Relaxed structures: Cu2ZnSnS4

In Cu2ZnSnS4, one Sn atom in 4 was replaced by Zr or Hf. All runs used one cell of 32 atoms, in which the atoms and the lattice relaxed.

Zr substituting for Sn in Cu2ZnSnS4 (I-42m), 1 in 4, relaxed in HSE06:
{"group": "I-4m2", "cell": {"a": 7.71, "c": 21.784}, "sites": [["Cu", "16j", 0.2496, 0.2499, 0.8752], ["S", "8i", 0, 0.2453, 0.6849], ["S", "8i", 0, 0.2454, 0.1848], ["S", "8i", 0, 0.2547, 0.4349], ["S", "8i", 0, 0.2557, 0.9353], ["Sn", "2b", 0, 0, 0.5], ["Sn", "2c", 0, 0.5, 0.25], ["Sn", "2d", 0, 0.5, 0.75], ["Zn", "4e", 0, 0, 0.2501], ["Zn", "4f", 0, 0.5, 0.5003], ["Zr", "2a", 0, 0, 0]]}

Zr substituting for Sn in Cu2ZnSnS4 (I-42m), 1 in 4, relaxed in PBEsol:
{"group": "I-4m2", "cell": {"a": 7.621, "c": 21.36}, "sites": [["Cu", "16j", 0.2491, 0.2492, 0.1245], ["S", "8i", 0, 0.2403, 0.1828], ["S", "8i", 0, 0.2415, 0.6821], ["S", "8i", 0, 0.2585, 0.9338], ["S", "8i", 0, 0.2593, 0.4326], ["Sn", "2b", 0, 0, 0.5], ["Sn", "2c", 0, 0.5, 0.25], ["Sn", "2d", 0, 0.5, 0.75], ["Zn", "4e", 0, 0, 0.2507], ["Zn", "4f", 0, 0.5, 0.5003], ["Zr", "2a", 0, 0, 0]]}

Zr substituting for Sn in Cu2ZnSnS4 (I-42m), 1 in 4, relaxed in r2SCAN:
{"group": "I-4m2", "cell": {"a": 7.67, "c": 21.576}, "sites": [["Cu", "16j", 0.2494, 0.2494, 0.8754], ["S", "8i", 0, 0.2423, 0.1836], ["S", "8i", 0, 0.2427, 0.6834], ["S", "8i", 0, 0.2576, 0.4336], ["S", "8i", 0, 0.258, 0.9342], ["Sn", "2b", 0, 0, 0.5], ["Sn", "2c", 0, 0.5, 0.25], ["Sn", "2d", 0, 0.5, 0.75], ["Zn", "4e", 0, 0, 0.2504], ["Zn", "4f", 0, 0.5, 0.5004], ["Zr", "2a", 0, 0, 0]]}

Hf substituting for Sn in Cu2ZnSnS4 (I-42m), 1 in 4, relaxed in HSE06:
{"group": "I-4m2", "cell": {"a": 7.705, "c": 21.789}, "sites": [["Cu", "16j", 0.2496, 0.2497, 0.1248], ["Hf", "2a", 0, 0, 0], ["S", "8i", 0, 0.2451, 0.1849], ["S", "8i", 0, 0.2455, 0.6847], ["S", "8i", 0, 0.2543, 0.9358], ["S", "8i", 0, 0.2546, 0.4348], ["Sn", "2b", 0, 0, 0.5], ["Sn", "2c", 0, 0.5, 0.25], ["Sn", "2d", 0, 0.5, 0.75], ["Zn", "4e", 0, 0, 0.2503], ["Zn", "4f", 0, 0.5, 0.5001]]}

Hf substituting for Sn in Cu2ZnSnS4 (I-42m), 1 in 4, relaxed in PBEsol:
{"group": "I-4m2", "cell": {"a": 7.615, "c": 21.361}, "sites": [["Cu", "16j", 0.2486, 0.2491, 0.1245], ["Hf", "2a", 0, 0, 0], ["S", "8i", 0, 0.2399, 0.1829], ["S", "8i", 0, 0.242, 0.6819], ["S", "8i", 0, 0.2566, 0.9345], ["S", "8i", 0, 0.2593, 0.4325], ["Sn", "2b", 0, 0, 0.5], ["Sn", "2c", 0, 0.5, 0.25], ["Sn", "2d", 0, 0.5, 0.75], ["Zn", "4e", 0, 0, 0.2511], ["Zn", "4f", 0, 0.5, 0.5]]}

Hf substituting for Sn in Cu2ZnSnS4 (I-42m), 1 in 4, relaxed in r2SCAN:
{"group": "I-4m2", "cell": {"a": 7.662, "c": 21.576}, "sites": [["Cu", "16j", 0.2488, 0.2494, 0.1246], ["Hf", "2a", 0, 0, 0], ["S", "8i", 0, 0.2419, 0.1838], ["S", "8i", 0, 0.2433, 0.683], ["S", "8i", 0, 0.2558, 0.9351], ["S", "8i", 0, 0.2576, 0.4335], ["Sn", "2b", 0, 0, 0.5], ["Sn", "2c", 0, 0.5, 0.25], ["Sn", "2d", 0, 0.5, 0.75], ["Zn", "4e", 0, 0, 0.2508], ["Zn", "4f", 0, 0.5, 0.5002]]}
